Relaxed structures: Hf5ZrN6

Biaxial strain was applied to Hf5ZrN6 in the (001) plane. Positive strain is tensile. Indices refer to the conventional cell of the ordered crystal (C2/m). On the cubic axes of the simpler crystal in which Zr and Hf aren't told apart, (001) is of the type {111}. The atoms and the rest of the lattice relaxed, so that the only stress is the imposed one.

Hf5ZrN6 (C2/m), -1% biaxial strain in the (001) plane, relaxed in PBEsol (VASP):
{"group": "C2/m", "cell": {"a": 5.458, "b": 9.458, "c": 5.546, "beta": 109.1}, "sites": [["Hf", "2b", 0, 0.5, 0], ["Hf", "4g", 0, 0.1656, 0], ["Hf", "4h", 0, 0.3337, 0.5], ["N", "4i", 0.2457, 0.5, 0.7532], ["N", "8j", 0.2459, 0.3306, 0.2461], ["Zr", "2c", 0, 0, 0.5]]}

Hf5ZrN6 (C2/m), -2% biaxial strain in the (001) plane, relaxed in PBEsol (VASP):
{"group": "C2/m", "cell": {"a": 5.403, "b": 9.363, "c": 5.585, "beta": 108.75}, "sites": [["Hf", "2b", 0, 0.5, 0], ["Hf", "4g", 0, 0.1656, 0], ["Hf", "4h", 0, 0.3337, 0.5], ["N", "4i", 0.2461, 0.5, 0.7534], ["N", "8j", 0.246, 0.3307, 0.2459], ["Zr", "2c", 0, 0, 0.5]]}

Hf5ZrN6 (C2/m), -3% biaxial strain in the (001) plane, relaxed in PBEsol (VASP):
{"group": "C2/m", "cell": {"a": 5.347, "b": 9.267, "c": 5.626, "beta": 108.41}, "sites": [["Hf", "2b", 0, 0.5, 0], ["Hf", "4g", 0, 0.1657, 0], ["Hf", "4h", 0, 0.3337, 0.5], ["N", "4i", 0.2464, 0.5, 0.7536], ["N", "8j", 0.2461, 0.3308, 0.2458], ["Zr", "2c", 0, 0, 0.5]]}

Hf5ZrN6 (C2/m), -3% biaxial strain in the (001) plane, other dimensions held, relaxed in PBEsol (VASP):
{"group": "C2/m", "cell": {"a": 5.347, "b": 9.267, "c": 5.492, "beta": 108.92}, "sites": [["Hf", "2b", 0, 0.5, 0], ["Hf", "4g", 0, 0.1656, 0], ["Hf", "4h", 0, 0.3336, 0.5], ["N", "4i", 0.2462, 0.5, 0.7529], ["N", "8j", 0.2463, 0.3309, 0.2463], ["Zr", "2c", 0, 0, 0.5]]}
